Crystal record: Cd2SiGeP3Sb (P1)

Cd2SiGeP3Sb was built from Cd2Si2P3As (C2) by replacing 50% of the Si by Ge in an ordered pattern, then replacing As by Sb.

VASP relaxed the cell in HSE06, with PBE PAW potentials (Si, P, Ge_d, Cd, Sb_GW), a 500 eV cutoff, Gaussian smearing of 0.02 eV, 25% exact exchange screened at 0.2 1/Å, and energies, forces and stresses corrected to twice the k-points along each axis by r2SCAN's change. A copy was also relaxed with r2SCAN (VASP) and the machine-learned potential PET-MAD-S 1.6+D3(BJ).

Computing times, on virtual CPUs of a shared AMD EPYC server
Method | k-points | One run
HSE06 (VASP) | 3×3×3 | 6.7 min on 12 CPUs
r2SCAN (VASP) | 5×5×5 | 3.9 min on 2 CPUs
SCAN (VASP) | 5×5×5 | 4 min on 2 CPUs
TASK (VASP) | 5×5×5 | 3.6 min on 2 CPUs
TPSSh (VASP) | 3×3×3 | 5.1 min on 12 CPUs
PET-MAD-S 1.6+D3(BJ) | n/a | under 1 s on 1 CPU
One run is the wall time to compute the 8-atom cell from scratch, at fixed geometry with those k-points, plus any analysis of its bands, orbitals and charges, which differs between methods. Semilocal runs correct the energies, forces and stresses of HSE06 (VASP) for a coarse k-mesh, and a single run's time leaves them out.

Spin-orbit coupling is left out of the properties listed below, though the crystal holds Sb. The formation energy's elemental references include orthorhombic P. The HSE06 k-mesh is coarse, which can put its gap about 0.05 eV off.

The crystal is triclinic (P1). Its primitive cell in extended XYZ format, in Å:
8
Lattice="6.171 -2.9148 0.036 6.1768 2.9274 0.0466 -2.7553 0.0067 5.2715" pbc="T T T"
Ge 6.693 -0.116 2.135
Si 2.883 -0.135 3.203
P 4.749 -1.301 2.693
P 2.302 1.35 1.578
P 7.347 1.423 3.808
Sb 3.411 1.259 5.262
Cd -0.716 0.084 4.581
Cd 10.327 0.083 0.795

Band gap (eV): HSE06 gives 1.39, r2SCAN gives 0.99
Formation energy (eV/atom): HSE06 gives −0.121, r2SCAN gives −0.132, PET-MAD-S 1.6+D3(BJ) gives −0.125
Volume per atom (Å³): HSE06 gives 23.85, r2SCAN gives 23.88, PET-MAD-S 1.6+D3(BJ) gives 23.42
Bulk modulus (GPa): PET-MAD-S 1.6+D3(BJ) gives 68

In HSE06 the gap is direct.

At 0 K, PET-MAD-S 1.6+D3(BJ) finds no imaginary vibration in a supercell of 64 atoms.